Monoclinic PdPt5B4 from first principles

PdPt5B4 was derived from Pt3B2 (R-3c) by replacing 16.7% of the Pt by Pd in an ordered pattern.

Method
We optimised the atoms and lattice with plane-wave r2SCAN in our DFT code, keeping the symmetry. For comparison we relaxed it with the hybrid HSE06 (our DFT code), PBEsol (our DFT code) and the machine-learned potential PET-OMAD-S.

Computing times, on virtual CPUs of a shared AMD EPYC server
Method | k-points | One run
r2SCAN (our DFT code) | 7×7×7 | 2.6 min on 1 CPU
PBEsol (our DFT code) | 7×7×7 | 94 s on 1 CPU
r2SCAN+rVV10 (VASP) | 7×7×7 | not given
MS-B86bl (VASP) | 7×7×7 | not given
HSE06 (our DFT code) | 7×7×7 | 97 s on 8 CPUs
PET-OMAD-S | n/a | under 1 s on 1 CPU
One run is the wall time to compute the 10-atom cell from scratch, at fixed geometry with those k-points, plus any analysis of its bands, orbitals and charges, which differs between methods.

HSE06 tends to make a metal's bands too wide and its moments too large, so a GGA is often nearer to measurement. The density of states is a broadened average over interpolated bands, and can be 20% or more from the value at the Fermi level itself.

Structure
Monoclinic, C2 (No. 5), with a = 8.859 Å, b = 5.878 Å, c = 5.340 Å, β = 118.1°
B 4c (0.400, 0.246, 0.105), 4c (0.099, 0.253, 0.411)
Pd 2a (0, 0.075, 0)
Pt 2b (0, 0.930, 1/2), 4c (0.160, 0.589, 0.323), 4c (0.164, 0.409, 0.828)

Properties
Property | r2SCAN | HSE06 | PBEsol | PET-OMAD-S
Formation energy (eV/atom) | −0.245 | −0.328 | −0.243 | −0.232
Volume per atom (Å³) | 12.26 | 12.13 | 12.05 | 12.05
Bulk modulus (GPa) | 242 | n/a | 254 | 247
Density of states within 0.4 eV of E_F (states/eV per atom) | 0.14 | 0.11 | 0.15 | n/a
Shear modulus (GPa) | 76 | n/a | 83 | 81
Debye temperature from elasticity (K) | 324 | n/a | 339 | 334

It has no band gap in r2SCAN, and the states at the Fermi level are mainly Pt d and B p. It has none in HSE06 either.

Stability
At 0 K, PBEsol finds no imaginary vibration at the zone centre. Its r2SCAN energy of mixing from Pt3B2 and Pd3B2 in the R-3c structure is −13 meV/atom.